Relaxed structures: Ag2ZnSiS4

In Ag2ZnSiS4, one S atom in 16 (site 4 of 4) was replaced by Te, I or Bi. All runs used one cell of 32 atoms, in which the atoms and the lattice relaxed.

Te substituting for S (site 4 of 4) in Ag2ZnSiS4 (Pc), 1 in 16, relaxed in HSE06:
32
Lattice="-6.4643 -6.6724 0.0368 6.4777 -6.6856 0.0361 -6.4095 -0.0368 8.0231" pbc="T T T"
Si -3.22 -7.912 0.068
Si 3.235 -7.893 0.065
S -1.109 -1.259 0.121
Ag -0.003 -12.284 0.152
S -1.095 -8.101 0.172
S 2.359 -8.715 1.836
S -4.043 -8.727 1.856
Ag -3.412 -4.491 2.017
Zn 0.069 -1.928 2.037
Ag -3.201 -11.182 2.089
Zn 0.002 -8.758 2.139
Te -0.688 -4.431 2.124
S -0.629 -11.065 2.374
S -7.099 -7.47 3.984
Ag -3.188 -1.074 4.046
Ag -3.177 -7.681 4.101
S -0.604 -7.601 4.089
Si -6.463 -5.432 4.092
S -4.262 -12.095 4.25
Si 0.067 -5.572 4.191
S -4.328 -5.368 4.202
S -7.299 -4.601 5.859
S -0.77 -4.621 5.906
Ag -6.323 -8.839 6.008
Zn -3.138 -4.615 6.103
Ag -6.309 -2.242 6.114
Zn -3.176 -11.3 6.162
S -3.793 -8.995 6.333
S -3.788 -2.334 6.294
Ag -6.338 -5.88 7.849
S -10.327 -5.93 7.948
S -3.805 -5.889 7.965

Te substituting for S (site 4 of 4) in Ag2ZnSiS4 (Pc), 1 in 16, relaxed in PBEsol:
32
Lattice="-6.3853 -6.5759 0.0387 6.4079 -6.5979 0.0361 -6.3369 -0.0339 7.8485" pbc="T T T"
Ag 0.009 -12.104 0.135
Si -3.189 -7.79 0.071
Si 3.203 -7.774 0.069
S -1.063 -1.211 0.107
S -1.06 -8.004 0.164
S 2.331 -8.614 1.846
S -3.991 -8.628 1.868
Ag -3.361 -4.402 1.983
Te -0.681 -4.388 2.009
Zn 0.073 -1.915 1.999
Ag -3.14 -11.006 2.054
Zn 0.004 -8.644 2.117
S -0.64 -10.916 2.278
S -7.049 -7.407 3.924
Ag -3.13 -7.573 4.014
S -0.629 -7.53 4.04
Si -6.392 -5.367 4.004
Ag -3.151 -1.05 3.96
S -4.174 -11.94 4.136
Si 0.066 -5.497 4.098
S -4.247 -5.321 4.094
S -7.213 -4.516 5.776
S -0.751 -4.505 5.812
Ag -6.215 -8.691 5.892
Zn -3.132 -11.137 6.03
Zn -3.087 -4.539 5.962
Ag -6.227 -2.226 5.997
S -3.755 -8.867 6.15
S -3.769 -2.296 6.107
Ag -6.239 -5.87 7.624
S -10.242 -5.803 7.801
S -3.778 -5.763 7.813

Te substituting for S (site 4 of 4) in Ag2ZnSiS4 (Pc), 1 in 16, relaxed in r2SCAN:
32
Lattice="-6.4426 -6.6218 0.0411 6.4636 -6.6421 0.0458 -6.3884 -0.0416 7.9798" pbc="T T T"
Si -3.211 -7.855 0.079
Si 3.234 -7.831 0.079
S -1.096 -1.225 0.128
Ag 0.012 -12.157 0.158
S -1.088 -8.072 0.191
S 2.345 -8.65 1.848
S -4.041 -8.666 1.867
Ag -3.402 -4.451 2.016
Zn 0.064 -1.93 2.024
Ag -3.169 -11.099 2.092
Te -0.684 -4.419 2.085
Zn 0.006 -8.695 2.151
S -0.623 -10.981 2.369
S -7.087 -7.434 3.963
Ag -3.183 -1.089 4.036
Ag -3.164 -7.652 4.094
S -0.605 -7.567 4.09
Si -6.442 -5.396 4.077
S -4.234 -12.011 4.234
Si 0.072 -5.536 4.174
S -4.305 -5.341 4.188
S -7.286 -4.566 5.842
S -0.766 -4.57 5.883
Ag -6.278 -8.738 5.983
Zn -3.159 -11.23 6.137
Zn -3.114 -4.588 6.068
Ag -6.279 -2.226 6.101
S -3.774 -8.945 6.305
S -3.778 -2.331 6.253
Ag -6.299 -5.892 7.766
S -10.296 -5.877 7.908
S -3.787 -5.832 7.926

I substituting for S (site 4 of 4) in Ag2ZnSiS4 (Pc), 1 in 16, spin-polarized, relaxed in HSE06:
32
Lattice="-6.3963 -6.6839 0.0914 6.4574 -6.7437 0.1104 -6.3536 -0.0905 8.1298" pbc="T T T"
Si 3.229 -7.912 0.147
Si -3.157 -7.958 0.157
S 5.364 -7.844 0.172
S -1.042 -8.218 0.317
Ag 0.102 -12.208 0.37
I -0.672 -4.346 1.817
S -4.001 -8.744 1.949
Zn 0.06 -1.807 1.936
S 2.401 -8.727 1.954
Ag -3.503 -4.474 2.046
Ag -3.229 -11.239 2.279
Zn 0.045 -8.814 2.328
S -0.606 -11.139 2.579
S -6.975 -7.545 4.06
Si -6.364 -5.486 4.177
Ag -3.14 -1.088 4.178
Ag -3.123 -7.761 4.282
S -0.561 -7.781 4.326
S -4.218 -5.406 4.291
Si 0.046 -5.703 4.418
S -4.191 -12.207 4.468
S -7.198 -4.695 5.959
Ag -6.273 -8.94 6.122
S -0.72 -4.717 6.171
Zn -3.073 -4.701 6.28
Ag -6.239 -2.352 6.285
Zn -3.096 -11.422 6.359
S -3.718 -2.41 6.422
S -3.728 -9.106 6.54
Ag -6.248 -6.22 7.706
S -10.173 -6.019 8.096
S -3.793 -5.97 8.142

I substituting for S (site 4 of 4) in Ag2ZnSiS4 (Pc), 1 in 16, spin-polarized, relaxed in PBEsol:
32
Lattice="-6.3204 -6.5805 0.0825 6.3917 -6.65 0.0812 -6.2961 -0.0638 7.95" pbc="T T T"
S -1.043 -1.073 0.044
Si -3.129 -7.835 0.136
Si 3.203 -7.791 0.126
Ag 0.121 -12.033 0.337
S -1.009 -8.118 0.287
I -0.691 -4.307 1.744
S -3.952 -8.641 1.943
S 2.378 -8.619 1.943
Zn 0.068 -1.781 1.911
Ag -3.492 -4.396 1.98
Ag -3.158 -11.049 2.2
Zn 0.05 -8.69 2.277
S -0.628 -10.966 2.453
S -6.937 -7.464 3.996
Si -6.3 -5.402 4.085
Ag -3.113 -1.047 4.079
S -0.597 -7.659 4.222
Ag -3.094 -7.646 4.165
S -4.142 -5.349 4.167
S -4.111 -12.014 4.302
Si 0.034 -5.573 4.262
S -7.112 -4.587 5.877
Ag -6.181 -8.771 5.996
S -0.707 -4.579 6.038
Zn -3.031 -4.599 6.112
Ag -6.173 -2.296 6.133
Zn -3.047 -11.221 6.173
S -3.713 -2.35 6.213
S -3.7 -8.948 6.323
Ag -6.151 -6.168 7.499
S -10.106 -5.869 7.907
S -3.766 -5.815 7.965

I substituting for S (site 4 of 4) in Ag2ZnSiS4 (Pc), 1 in 16, spin-polarized, relaxed in r2SCAN:
32
Lattice="-6.3591 -6.6285 0.1007 6.4342 -6.7017 0.1052 -6.3327 -0.086 8.1047" pbc="T T T"
Si -3.132 -7.905 0.167
Si 3.23 -7.848 0.154
S 5.365 -7.753 0.176
S -1.022 -8.198 0.333
Ag 0.148 -12.058 0.405
I -0.68 -4.333 1.779
Zn 0.057 -1.807 1.923
S -3.983 -8.672 1.966
S 2.397 -8.655 1.967
Ag -3.53 -4.442 2.021
Ag -3.201 -11.147 2.266
Zn 0.059 -8.738 2.34
S -0.608 -11.038 2.583
S -6.954 -7.499 4.042
Si -6.33 -5.441 4.173
Ag -3.142 -1.097 4.196
Ag -3.119 -7.737 4.299
S -0.562 -7.731 4.322
S -4.181 -5.373 4.276
S -4.157 -12.106 4.442
Si 0.041 -5.65 4.402
S -7.165 -4.654 5.958
Ag -6.237 -8.843 6.085
S -0.711 -4.667 6.164
Zn -3.067 -11.342 6.325
Zn -3.047 -4.671 6.251
Ag -6.215 -2.32 6.289
S -3.71 -2.407 6.393
S -3.709 -9.051 6.527
Ag -6.212 -6.24 7.634
S -10.124 -5.964 8.051
S -3.782 -5.904 8.107

Bi substituting for S (site 4 of 4) in Ag2ZnSiS4 (Pc), 1 in 16, spin-polarized, relaxed in HSE06:
32
Lattice="-6.4378 -6.7399 0.0345 6.4282 -6.7309 0.0454 -6.3644 -0.0522 8.0459" pbc="T T T"
Si -3.202 -8.015 0.078
Si 3.219 -7.941 0.073
S -1.087 -1.184 0.136
Ag -0.023 -12.315 0.204
S -1.082 -8.254 0.195
S -4.034 -8.78 1.875
S 2.373 -8.778 1.866
Ag -3.626 -4.56 1.893
Bi -0.741 -4.487 1.998
Ag -3.253 -11.25 2.094
Zn 0.023 -1.957 2.091
Zn 0 -8.81 2.209
S -0.64 -11.13 2.418
S -7.045 -7.498 4.023
Ag -3.138 -7.743 4.125
Si -6.408 -5.465 4.114
Ag -3.16 -1.083 4.107
S -0.575 -7.69 4.172
Si 0.043 -5.621 4.196
S -4.262 -5.401 4.203
S -4.24 -12.216 4.258
S -7.228 -4.629 5.885
Ag -6.294 -8.948 5.998
S -0.747 -4.667 5.951
Zn -3.097 -4.668 6.143
Zn -3.153 -11.392 6.151
Ag -6.267 -2.271 6.203
S -3.747 -2.387 6.331
S -3.762 -9.079 6.373
Ag -6.321 -6.1 7.749
S -10.258 -6.047 7.897
S -3.818 -5.956 7.994

Bi substituting for S (site 4 of 4) in Ag2ZnSiS4 (Pc), 1 in 16, spin-polarized, relaxed in PBEsol:
32
Lattice="-6.3399 -6.6284 0.0537 6.3662 -6.654 0.0309 -6.3062 -0.0384 7.8848" pbc="T T T"
Si -3.154 -7.896 0.088
Si 3.215 -7.822 0.069
S -1.023 -1.102 0.132
Ag 0.047 -12.082 0.233
S -1.032 -8.169 0.202
Ag -3.629 -4.47 1.838
S -3.976 -8.664 1.899
S 2.362 -8.668 1.87
Bi -0.798 -4.472 1.87
Zn 0.012 -1.984 2.041
Ag -3.19 -11.054 2.057
Zn 0.021 -8.685 2.205
S -0.654 -10.965 2.353
Ag -3.077 -7.624 4.048
S -6.982 -7.434 3.972
Ag -3.129 -1.05 4.035
S -4.139 -12.049 4.14
S -0.585 -7.613 4.14
Si 0.032 -5.532 4.088
Si -6.331 -5.396 4.052
S -4.175 -5.351 4.099
S -7.131 -4.55 5.837
Ag -6.177 -8.764 5.914
S -0.71 -4.542 5.86
Zn -3.088 -11.213 6.005
Zn -3.03 -4.583 5.998
S -3.738 -2.351 6.145
Ag -6.199 -2.254 6.124
S -3.709 -8.94 6.193
Ag -6.198 -6.089 7.565
S -10.167 -5.915 7.731
S -3.775 -5.819 7.838

Bi substituting for S (site 4 of 4) in Ag2ZnSiS4 (Pc), 1 in 16, spin-polarized, relaxed in r2SCAN:
32
Lattice="-6.4014 -6.6885 0.0454 6.4141 -6.7009 0.0475 -6.3449 -0.0494 8.0058" pbc="T T T"
Si -3.18 -7.971 0.091
Si 3.231 -7.889 0.084
S -1.063 -1.131 0.149
Ag 0.021 -12.172 0.233
S -1.063 -8.237 0.217
S -4.024 -8.719 1.891
S 2.37 -8.717 1.879
Ag -3.645 -4.525 1.866
Bi -0.773 -4.492 1.954
Ag -3.216 -11.166 2.082
Zn 0.009 -1.983 2.074
Zn 0.016 -8.749 2.226
S -0.631 -11.048 2.427
S -7.02 -7.461 4.002
Ag -3.12 -7.72 4.128
Si -6.374 -5.43 4.109
Ag -3.157 -1.089 4.11
S -4.195 -12.134 4.232
S -0.567 -7.659 4.177
Si 0.048 -5.584 4.17
S -4.226 -5.376 4.184
S -7.197 -4.597 5.882
S -0.73 -4.618 5.928
Ag -6.243 -8.842 5.975
Zn -3.118 -11.328 6.115
Zn -3.061 -4.644 6.103
Ag -6.24 -2.252 6.204
S -3.732 -9.037 6.348
S -3.738 -2.391 6.289
Ag -6.27 -6.113 7.691
S -10.217 -6.002 7.839
S -3.791 -5.901 7.948
